Crystal record: ZrSn3Si4S2O14 (Pm)

ZrSn3Si4S2O14 was built from HfSiO4 (I41/amd) by replacing 12.5% of the O by S in an ordered pattern, then replacing Hf by Zr, then replacing 75% of the Zr by Sn in an ordered pattern.

We optimised the atoms and lattice with plane-wave r2SCAN in VASP, keeping the symmetry. We then ran the hybrid HSE06@PBE (GPAW) on the result.

Computing times, on virtual CPUs of a shared server
Method | k-points | One run
r2SCAN (VASP) | 4×3×3 | not given
r2SCAN (GPAW) | 4×3×3 | 6.6 min on 8 CPUs
SCAN (VASP) | 4×3×3 | not given
HSE06@PBE (GPAW) | 2×2×2 | 5.6 min on 6 CPUs
One run is the wall time to compute the 24-atom cell from scratch, at fixed geometry with those k-points, plus any analysis of its bands, orbitals and charges, which differs between methods.

The formation energy's elemental references include the S8 molecule.

Band gap (eV): r2SCAN gives 1.90, HSE06@PBE gives 2.66
Formation energy (eV/atom): r2SCAN gives −2.247
Volume per atom (Å³): r2SCAN gives 12.72
Harmonic-mean electron mass (m_e): r2SCAN gives 0.414

In r2SCAN the gap is direct in this ordered cell; the valence edge is mainly S p and O p. Local-orbital LDA in the program SIESTA disagrees on the band gap, giving 0.87 eV. PBE in the program VASP disagrees on the band gap, giving 1.15 eV.

At 0 K, the machine-learned potential MACE-MPA-0 finds no imaginary vibration at the zone centre. Its r2SCAN energy of mixing from Zr2Si2SO7 and Sn2Si2SO7 in the Cm structure is −13 meV/atom.

Monoclinic, Pm (No. 6), with a = 6.118 Å, b = 6.663 Å, c = 7.543 Å, β = 96.7°
S 1b (0.810, 1/2, 0.682), 1a (0.302, 0, 0.166)
O 2c (0.050, 0.323, 0.002), 2c (0.571, 0.179, 0.478), 1a (0.340, 0, 0.777), 1b (0.845, 1/2, 0.304), 2c (0.205, 0.320, 0.499), 2c (0.682, 0.181, 0.998), 1b (0.421, 1/2, 0.875), 1a (0.953, 0, 0.388), 1b (0.424, 1/2, 0.196), 1a (0.888, 0, 0.714)
Si 1b (0.239, 1/2, 0.014), 1a (0.758, 0, 0.517), 1a (0.503, 0, 0.959), 1b (0.021, 1/2, 0.481)
Sn 1a (0.969, 0, 0.973), 1b (0.493, 1/2, 0.463), 1a (0.274, 0, 0.507)
Zr 1b (0.742, 1/2, 0.030)